Relaxed structures: PtCu2Al

Films of PtCu2Al with (010) faces were cut to different thicknesses. Each has the bulk's composition, and bare surfaces. Indices refer to the conventional cell of the ordered crystal (C2/m). The in-plane lattice was held at the bulk's, and all atoms relaxed.

PtCu2Al (C2/m), relaxed in r2SCAN:
{"group": "C2/m", "cell": {"a": 9.075, "b": 2.781, "c": 4.319, "beta": 106.1}, "sites": [["Al", "2a", 0, 0, 0], ["Cu", "4i", 0.2437, 0.5, 0.2439], ["Pt", "2d", 0, 0.5, 0.5]]}

PtCu2Al (C2/m), relaxed in PBEsol:
{"group": "C2/m", "cell": {"a": 9.02, "b": 2.768, "c": 4.316, "beta": 105.73}, "sites": [["Al", "2a", 0, 0, 0], ["Cu", "4i", 0.2442, 0.5, 0.2448], ["Pt", "2d", 0, 0.5, 0.5]]}

PtCu2Al (C2/m), relaxed in r2SCAN+D3(BJ)-ATM:
{"group": "C2/m", "cell": {"a": 9.052, "b": 2.776, "c": 4.304, "beta": 106.3}, "sites": [["Al", "2a", 0, 0, 0], ["Cu", "4i", 0.2435, 0.5, 0.2436], ["Pt", "2d", 0, 0.5, 0.5]]}

The (010) surface of PtCu2Al (C2/m), 4.2 Å film, relaxed in r2SCAN:
12
Lattice="8.904 0.0509 0 -0.8994 4.2241 0 0 0 15.7677" pbc="T T F"
Pt -0.45 2.112 6.516
Al 4.002 2.138 6.546
Cu 2.156 0.089 6.602
Cu 5.849 4.187 6.602
Al 0 0 7.884
Pt 4.452 0.025 7.884
Cu 6.222 2.068 7.884
Cu 1.783 2.208 7.884
Cu 2.156 0.089 9.166
Al 4.002 2.138 9.222
Cu 5.849 4.187 9.166
Pt -0.45 2.112 9.252

The (010) surface of PtCu2Al (C2/m), 4.2 Å film, relaxed in PBEsol:
12
Lattice="8.881 0.0109 0 -0.916 4.2185 0 0 0 15.7677" pbc="T T F"
Pt -0.458 2.109 6.527
Al 3.982 2.115 6.535
Cu 2.157 0.063 6.609
Cu 5.808 4.166 6.609
Al 0 0 7.884
Pt 4.441 0.005 7.884
Cu 6.193 2.042 7.884
Cu 1.772 2.187 7.884
Cu 2.157 0.063 9.159
Pt -0.458 2.109 9.241
Al 3.982 2.115 9.233
Cu 5.808 4.166 9.159

The (010) surface of PtCu2Al (C2/m), 5.5 Å film, relaxed in r2SCAN:
16
Lattice="8.904 0.0509 0 -0.8994 4.2241 0 0 0 17.1516" pbc="T T F"
Al 4.002 2.138 6.484
Cu 6.797 0.044 6.603
Pt -0.45 2.112 6.635
Cu 1.207 4.232 6.603
Pt 4.452 0.025 7.56
Al 0 0 7.849
Cu 1.81 2.133 7.905
Cu 6.194 2.142 7.905
Cu 6.712 0.046 9.247
Cu 1.293 4.229 9.247
Al 4.002 2.138 9.303
Pt -0.45 2.112 9.592
Pt 4.452 0.025 10.517
Cu 1.896 2.13 10.549
Cu 6.109 2.145 10.549
Al 0 0 10.668

The (010) surface of PtCu2Al (C2/m), 5.5 Å film, relaxed in PBEsol:
16
Lattice="8.881 0.0109 0 -0.916 4.2185 0 0 0 17.1516" pbc="T T F"
Al 3.982 2.115 6.49
Cu 6.768 0.015 6.617
Pt -0.458 2.109 6.638
Cu 1.197 4.214 6.617
Pt 4.441 0.005 7.6
Al 0 0 7.843
Cu 1.795 2.121 7.906
Cu 6.17 2.108 7.906
Cu 6.694 0.017 9.246
Cu 1.271 4.212 9.246
Al 3.982 2.115 9.309
Pt -0.458 2.109 9.551
Pt 4.441 0.005 10.513
Cu 1.869 2.119 10.534
Cu 6.096 2.11 10.534
Al 0 0 10.661

The (010) surface of PtCu2Al (C2/m), 6.9 Å film, relaxed in r2SCAN:
20
Lattice="8.904 0.0509 0 -0.8994 4.2241 0 0 0 18.5354" pbc="T T F"
Pt -0.45 2.112 6.541
Al 4.002 2.138 6.467
Cu 6.771 0.048 6.597
Cu 1.234 4.227 6.597
Pt 4.452 0.025 7.629
Al 0 0 7.83
Cu 1.84 2.133 7.892
Cu 6.165 2.143 7.892
Cu 2.272 0.025 9.268
Pt -0.45 2.112 9.268
Al 4.002 2.138 9.268
Cu 5.733 4.25 9.268
Cu 1.84 2.133 10.644
Cu 6.165 2.143 10.644
Al 0 0 10.705
Pt 4.452 0.025 10.907
Cu 6.771 0.048 11.939
Cu 1.234 4.227 11.939
Pt -0.45 2.112 11.995
Al 4.002 2.138 12.068

The (010) surface of PtCu2Al (C2/m), 6.9 Å film, relaxed in PBEsol:
20
Lattice="8.881 0.0109 0 -0.916 4.2185 0 0 0 18.5354" pbc="T T F"
Al 3.982 2.115 6.485
Cu 6.74 0.017 6.616
Pt -0.458 2.109 6.552
Cu 1.224 4.212 6.616
Pt 4.441 0.005 7.687
Al 0 0 7.825
Cu 1.818 2.125 7.899
Cu 6.147 2.105 7.899
Cu 2.244 0.017 9.268
Pt -0.458 2.109 9.268
Al 3.982 2.115 9.268
Cu 5.721 4.212 9.268
Cu 1.818 2.125 10.636
Cu 6.147 2.105 10.636
Al 0 0 10.71
Pt 4.441 0.005 10.848
Cu 6.74 0.017 11.919
Cu 1.224 4.212 11.919
Pt -0.458 2.109 11.983
Al 3.982 2.115 12.05

The (010) surface of PtCu2Al (C2/m), 8.3 Å film, relaxed in r2SCAN:
24
Lattice="8.904 0.0509 0 -0.8994 4.2241 0 0 0 19.9193" pbc="T T F"
Al 4.002 2.138 6.522
Cu 2.129 0.019 6.599
Pt -0.45 2.112 6.579
Cu 5.875 4.256 6.599
Pt 4.452 0.025 7.645
Al 0 0 7.818
Cu 1.811 2.142 7.899
Cu 6.194 2.133 7.899
Cu 2.176 0.019 9.259
Al 4.002 2.138 9.26
Cu 5.829 4.256 9.259
Pt -0.45 2.112 9.386
Pt 4.452 0.025 10.534
Al 0 0 10.66
Cu 1.827 2.118 10.66
Cu 6.178 2.157 10.66
Cu 6.712 0.055 12.02
Cu 1.292 4.22 12.02
Al 4.002 2.138 12.101
Pt -0.45 2.112 12.274
Pt 4.452 0.025 13.341
Cu 1.873 2.119 13.32
Cu 6.132 2.156 13.32
Al 0 0 13.398

The (010) surface of PtCu2Al (C2/m), 8.3 Å film, relaxed in PBEsol:
24
Lattice="8.881 0.0109 0 -0.916 4.2185 0 0 0 19.9193" pbc="T T F"
Al 3.982 2.115 6.524
Cu 2.133 0.007 6.62
Pt -0.458 2.109 6.596
Cu 5.832 4.223 6.62
Pt 4.441 0.005 7.677
Al 0 0 7.821
Cu 1.794 2.131 7.912
Cu 6.171 2.098 7.912
Cu 2.172 0.008 9.265
Al 3.982 2.115 9.262
Cu 5.793 4.221 9.265
Pt -0.458 2.109 9.382
Pt 4.441 0.005 10.537
Al 0 0 10.657
Cu 1.81 2.107 10.654
Cu 6.155 2.123 10.654
Cu 6.693 0.028 12.008
Cu 1.272 4.202 12.008
Al 3.982 2.115 12.098
Pt -0.458 2.109 12.242
Pt 4.441 0.005 13.323
Cu 1.849 2.108 13.299
Cu 6.116 2.121 13.299
Al 0 0 13.395

The (010) surface of PtCu2Al (C2/m), 8.3 Å film, relaxed in r2SCAN+D3(BJ)-ATM:
24
Lattice="8.8651 0.0667 0 -0.8879 4.2114 0 0 0 19.9193" pbc="T T F"
Al 3.989 2.139 6.522
Cu 2.118 0.028 6.599
Pt -0.444 2.106 6.576
Cu 5.86 4.25 6.599
Pt 4.433 0.033 7.655
Al 0 0 7.824
Cu 1.807 2.142 7.904
Cu 6.17 2.136 7.904
Cu 2.163 0.024 9.262
Al 3.989 2.139 9.26
Cu 5.814 4.254 9.262
Pt -0.444 2.106 9.383
Pt 4.433 0.033 10.536
Al 0 0 10.659
Cu 1.825 2.115 10.657
Cu 6.152 2.163 10.657
Cu 6.684 0.07 12.015
Cu 1.294 4.208 12.015
Al 3.989 2.139 12.095
Pt -0.444 2.106 12.264
Pt 4.433 0.033 13.343
Cu 1.871 2.111 13.321
Cu 6.106 2.167 13.321
Al 0 0 13.397
